Crystal record: Sr2SnS3 (C2/m)

This crystal was modelled from Sr2SnS3 (Immm) by rearranging the Sr and Sn atoms into a pattern of space group C2/m.

How was it computed?
The geometry is from HSE06 (VASP, 450 eV cutoff) under symmetry constraints. Single-point runs followed with GLLB-SC (GPAW). Values from r2SCAN (VASP) and the machine-learned potential SevenNet-l3i5 follow a separate relaxation.

Computing times, on virtual CPUs of a shared Intel Xeon server
Method | k-points | One run
HSE06 (VASP) | 2×2×2 | not given
r2SCAN (VASP) | 4×4×4 | not given
GLLB-SC (GPAW) | 4×4×4 | 3.9 min on 2 CPUs
TASK (VASP) | 4×4×4 | not given
B3LYP (VASP) | 2×2×2 | not given
SevenNet-l3i5 | n/a | under 1 s on 1 CPU
One run is the wall time to compute the 12-atom cell from scratch, at fixed geometry with those k-points, plus any analysis of its bands, orbitals and charges, which differs between methods. Semilocal runs correct the energies, forces and stresses of HSE06 (VASP) for a coarse k-mesh, and a single run's time leaves them out.

The formation energy's elemental references include the S8 molecule. The HSE06 k-mesh is coarse, which can put its gap about 0.05 eV off.

What does the calculation predict?
Property | Method and value
Band gap (eV) | HSE06 gives 2.72, r2SCAN gives 2.37, GLLB-SC gives 3.44
Formation energy (eV/atom) | HSE06 gives −1.624, r2SCAN gives −1.750, SevenNet-l3i5 gives −1.532
Volume per atom (Å³) | HSE06 gives 26.78, r2SCAN gives 26.90, SevenNet-l3i5 gives 27.43
Harmonic-mean electron mass (m_e) | r2SCAN gives 0.440
Harmonic-mean hole mass (m_e) | r2SCAN gives 0.78

In HSE06 the valence edge is mainly S p and Sn s.

What is known of its stability?
At 0 K, SevenNet-l3i5 finds a vibration that is very soft or unstable. In HSE06 another ordering, of space group Immm, lies 11 meV/atom lower.

Where are the atoms?
The crystal is monoclinic, C2/m (No. 12), with a = 7.327 Å, b = 12.689 Å, c = 7.332 Å, β = 109.4°. Its sites are S 8j (0.250, 0.3321, 0.253), 4i (0.253, 0, 0.252); Sr 2c (0, 0, 1/2), 2b (0, 1/2, 0), 4g (0, 0.1678, 0); Sn 4h (0, 0.3337, 1/2). Sr has 6 S at 2.98 to 3.02 Å; Sn has 6 S at 2.97 to 2.98 Å.